Relaxed structures: GaS

A second layer was laid on a sheet of GaS, in different stackings. The atoms and the in-plane lattice relaxed, and the threefold axis kept the layers from sliding.

A sheet of GaS, relaxed in PBE+D3(BJ) (VASP):
4
Lattice="3.5871 0 0 -1.7935 3.1065 0 0 0 17.6568" pbc="T T F"
S 0 2.071 6.508
Ga 1.794 1.035 7.603
Ga 1.794 1.035 10.053
S 0 2.071 11.149

A sheet of GaS, two layers, parallel, S over Ga, relaxed in PBE+D3(BJ) (VASP):
8
Lattice="3.5871 0 0 -1.7935 3.1065 0 0 0 25.342" pbc="T T F"
S 1.794 1.036 6.501
Ga 0 0 7.596
Ga 0 0 10.046
S 1.794 1.036 11.136
S 0 0 14.206
Ga 0 2.071 15.296
Ga 0 2.071 17.746
S 0 0 18.841

A sheet of GaS, two layers, parallel, S over S, relaxed in PBE+D3(BJ) (VASP):
8
Lattice="3.5838 0 0 -1.7919 3.1036 0 0 0 26.042" pbc="T T F"
S 1.792 1.035 6.549
Ga 0 0 7.646
Ga 0 0 10.096
S 1.792 1.035 11.191
S 1.792 1.035 14.851
Ga 0 0 15.946
Ga 0 0 18.396
S 1.792 1.035 19.493

A sheet of GaS, two layers, turned 180°, S over Ga, relaxed in PBE+D3(BJ) (VASP):
8
Lattice="3.5866 0 0 -1.7933 3.1061 0 0 0 25.342" pbc="T T F"
S 1.793 1.035 6.488
Ga 0 0 7.584
Ga 0 0 10.033
S 1.793 1.035 11.124
S 0 0 14.218
Ga 1.793 1.035 15.309
Ga 1.793 1.035 17.758
S 0 0 18.854

A sheet of GaS, two layers, turned 180°, S over S, relaxed in PBE+D3(BJ) (VASP):
8
Lattice="3.5838 0 0 -1.7919 3.1037 0 0 0 26.042" pbc="T T F"
S 1.792 1.035 6.551
Ga 0 0 7.648
Ga 0 0 10.097
S 1.792 1.035 11.192
S 1.792 1.035 14.85
Ga 0 2.069 15.945
Ga 0 2.069 18.394
S 1.792 1.035 19.491
